Relaxed structures: Fe3CoPtNi7

In Fe3CoPtNi7, every Co atom was replaced by Mn, Cu or Pd. Each began in the structure of Fe3CoPtNi7, and the atoms and the lattice relaxed within its symmetry.

Fe3CoPtNi7 (Pmmm), spin-polarized, relaxed in r2SCAN:
{"group": "Pmmm", "cell": {"a": 3.544, "b": 3.61, "c": 10.652}, "sites": [["Co", "1d", 0.5, 0, 0.5], ["Fe", "1a", 0, 0, 0], ["Fe", "2q", 0, 0, 0.3244], ["Ni", "1f", 0.5, 0.5, 0], ["Ni", "2r", 0, 0.5, 0.1616], ["Ni", "2s", 0.5, 0, 0.1611], ["Ni", "2t", 0.5, 0.5, 0.3231], ["Pt", "1g", 0, 0.5, 0.5]]}

Fe3CoPtNi7 (Pmmm), spin-polarized, relaxed in r2SCAN+rVV10:
{"group": "Pmmm", "cell": {"a": 3.532, "b": 3.598, "c": 10.61}, "sites": [["Co", "1d", 0.5, 0, 0.5], ["Fe", "1a", 0, 0, 0], ["Fe", "2q", 0, 0, 0.3243], ["Ni", "1f", 0.5, 0.5, 0], ["Ni", "2r", 0, 0.5, 0.1616], ["Ni", "2s", 0.5, 0, 0.1612], ["Ni", "2t", 0.5, 0.5, 0.3232], ["Pt", "1g", 0, 0.5, 0.5]]}

Fe3MnPtNi7 (Pmmm), spin-polarized, relaxed in PBEsol:
{"group": "Pmmm", "cell": {"a": 3.552, "b": 3.561, "c": 10.668}, "sites": [["Fe", "1a", 0, 0, 0], ["Fe", "2q", 0, 0, 0.3181], ["Mn", "1d", 0.5, 0, 0.5], ["Ni", "1f", 0.5, 0.5, 0], ["Ni", "2r", 0, 0.5, 0.1598], ["Ni", "2s", 0.5, 0, 0.1602], ["Ni", "2t", 0.5, 0.5, 0.3211], ["Pt", "1g", 0, 0.5, 0.5]]}

Fe3MnPtNi7 (Pmmm), spin-polarized, relaxed in r2SCAN+rVV10:
{"group": "Pmmm", "cell": {"a": 3.538, "b": 3.611, "c": 10.83}, "sites": [["Fe", "1a", 0, 0, 0], ["Fe", "2q", 0, 0, 0.3131], ["Mn", "1g", 0, 0.5, 0.5], ["Ni", "1f", 0.5, 0.5, 0], ["Ni", "2r", 0, 0.5, 0.1586], ["Ni", "2s", 0.5, 0, 0.1582], ["Ni", "2t", 0.5, 0.5, 0.3193], ["Pt", "1d", 0.5, 0, 0.5]]}

Fe3MnPtNi7 (Pmmm), spin-polarized, relaxed in HSE06:
{"group": "Pmmm", "cell": {"a": 3.554, "b": 3.72, "c": 10.958}, "sites": [["Fe", "1a", 0, 0, 0], ["Fe", "2q", 0, 0, 0.3126], ["Mn", "1g", 0, 0.5, 0.5], ["Ni", "1f", 0.5, 0.5, 0], ["Ni", "2r", 0, 0.5, 0.159], ["Ni", "2s", 0.5, 0, 0.1571], ["Ni", "2t", 0.5, 0.5, 0.3185], ["Pt", "1d", 0.5, 0, 0.5]]}

Fe3CuPtNi7 (Pmmm), spin-polarized, relaxed in r2SCAN+rVV10:
{"group": "Pmmm", "cell": {"a": 3.521, "b": 3.576, "c": 10.766}, "sites": [["Cu", "1g", 0, 0.5, 0.5], ["Fe", "1a", 0, 0, 0], ["Fe", "2q", 0, 0, 0.3196], ["Ni", "1f", 0.5, 0.5, 0], ["Ni", "2r", 0, 0.5, 0.1604], ["Ni", "2s", 0.5, 0, 0.1607], ["Ni", "2t", 0.5, 0.5, 0.3218], ["Pt", "1d", 0.5, 0, 0.5]]}

Fe3CuPtNi7 (Pmmm), spin-polarized, relaxed in HSE06:
{"group": "Pmmm", "cell": {"a": 3.556, "b": 3.678, "c": 10.839}, "sites": [["Cu", "1g", 0, 0.5, 0.5], ["Fe", "1a", 0, 0, 0], ["Fe", "2q", 0, 0, 0.3185], ["Ni", "1f", 0.5, 0.5, 0], ["Ni", "2r", 0, 0.5, 0.1602], ["Ni", "2s", 0.5, 0, 0.1598], ["Ni", "2t", 0.5, 0.5, 0.3223], ["Pt", "1d", 0.5, 0, 0.5]]}

Fe3PdPtNi7 (Pmmm), spin-polarized, relaxed in r2SCAN+rVV10:
{"group": "Pmmm", "cell": {"a": 3.645, "b": 3.659, "c": 10.466}, "sites": [["Fe", "1a", 0, 0, 0], ["Fe", "2q", 0, 0, 0.3169], ["Ni", "1f", 0.5, 0.5, 0], ["Ni", "2r", 0, 0.5, 0.159], ["Ni", "2s", 0.5, 0, 0.1589], ["Ni", "2t", 0.5, 0.5, 0.3192], ["Pd", "1g", 0, 0.5, 0.5], ["Pt", "1d", 0.5, 0, 0.5]]}

Fe3PdPtNi7 (Pmmm), spin-polarized, relaxed in HSE06:
{"group": "Pmmm", "cell": {"a": 3.714, "b": 3.721, "c": 10.516}, "sites": [["Fe", "1a", 0, 0, 0], ["Fe", "2q", 0, 0, 0.3192], ["Ni", "1f", 0.5, 0.5, 0], ["Ni", "2r", 0, 0.5, 0.1606], ["Ni", "2s", 0.5, 0, 0.1591], ["Ni", "2t", 0.5, 0.5, 0.3216], ["Pd", "1d", 0.5, 0, 0.5], ["Pt", "1g", 0, 0.5, 0.5]]}
